Relaxed structures: Bi2RuFeO6

One point defect at a time was put into Bi2RuFeO6: O vacancy (4-fold site); Bi vacancy (site 1 of 2); Li interstitial. The perfect cell has 30 atoms. Its lattice was held, and the atoms relaxed.

A neutral O vacancy (4-fold site) in Bi2RuFeO6 (R3), 30-atom cell, spin-polarized, not the ground state, relaxed in PBE (doubtful):
29
Lattice="-5.6627 0 0 -2.8314 -4.9041 0 0 0 13.8597" pbc="T T T"
Fe -5.711 -3.256 0.793
O -7.425 -3.775 1.614
O -4.439 -4.509 1.653
O -5.273 -1.563 1.694
Bi -2.892 -1.596 2.282
Ru -2.867 -4.871 2.946
O -3.31 -3.147 3.913
O -1.311 -1.199 3.931
O -3.938 -0.371 3.92
Bi -5.675 -3.168 4.603
Fe -2.768 -1.506 5.421
O -5.109 -4.666 6.264
O -7.217 -2.749 6.312
O -4.429 -1.974 6.3
Bi -2.842 -4.652 7.117
Ru -5.332 -3.173 7.706
O -6.611 -4.468 8.633
O -5.92 -1.456 8.662
Bi -3.09 -1.72 8.997
Fe -5.746 -0.167 10.215
O -4.348 -1.426 10.855
O -2.45 -3.372 10.956
O -1.775 -0.581 10.973
Bi -5.747 -3.436 11.47
Ru -2.868 -1.772 12.18
O -3.365 -0.046 13.144
O -4.163 -2.992 13.17
O -6.805 -2.198 13.185
Bi -0.06 -0.035 13.736

A neutral Bi vacancy (site 1 of 2) in Bi2RuFeO6 (R3), 30-atom cell, spin-polarized, not the ground state, relaxed in PBE (doubtful):
29
Lattice="-5.6627 0 0 -2.8314 -4.9041 0 0 0 13.8597" pbc="T T T"
Fe -5.663 -3.269 0.536
O -4.375 -4.553 1.633
O -7.418 -3.743 1.633
O -5.195 -1.512 1.633
Bi -2.831 -1.635 2.24
Ru 0 0 2.939
O -3.289 -3.228 3.9
O -1.223 -1.234 3.9
O -3.983 -0.442 3.9
Bi -5.663 -3.269 4.608
Fe -2.831 -1.635 5.658
O -5.378 -4.8 6.366
O -7.131 -2.751 6.366
O -4.479 -2.257 6.366
Ru -5.663 -3.269 7.609
O -6.731 -4.404 8.9
O -4.146 -3.627 8.9
O -6.111 -1.777 8.9
Bi -2.831 -1.635 9.118
Fe 0 0 9.79
Bi -5.663 -3.269 10.886
O -2.398 -3.163 10.933
O -4.372 -1.246 10.933
O -1.725 -0.495 10.933
Ru -2.831 -1.635 12.237
O -4.028 -2.831 13.267
O -1.197 -2.072 13.267
O -3.27 0 13.267
Bi 0 0 13.7

A neutral Li interstitial in Bi2RuFeO6 (R3), 30-atom cell, spin-polarized, not the ground state, relaxed in PBE:
31
Lattice="-5.6627 0 0 -2.8314 -4.9041 0 0 0 13.8597" pbc="T T T"
Fe -5.586 -3.277 0.72
O -5.123 -1.575 1.534
O -4.312 -4.571 1.557
O -7.073 -3.652 1.841
Bi -2.761 -1.582 2.213
Ru -5.51 -0.007 2.769
O -1.212 -1.109 3.846
O -2.847 -3.225 4.027
O -3.929 -0.572 3.954
Bi -6.269 -3.187 4.396
Li -3.955 -4.475 4.877
Fe -3.001 -1.543 5.53
O -5.182 -4.792 6.315
O -7.192 -2.795 6.363
O -4.44 -2.099 6.569
Bi -5.584 -0.071 7.207
Ru -5.615 -3.284 7.615
O -6.868 -4.548 8.7
O -3.949 -3.779 8.741
O -6.114 -1.603 8.734
Bi -2.835 -1.692 9.184
Fe -0.027 -0.032 10.21
O -2.375 -3.187 10.983
O -4.399 -1.293 10.983
O -1.749 -0.507 11.001
Bi -5.676 -3.316 11.454
Ru -2.852 -1.663 12.262
O -6.147 -4.811 13.196
O -4.1 -2.981 13.153
O -6.742 -2.09 13.177
Bi -5.684 -0.103 13.627
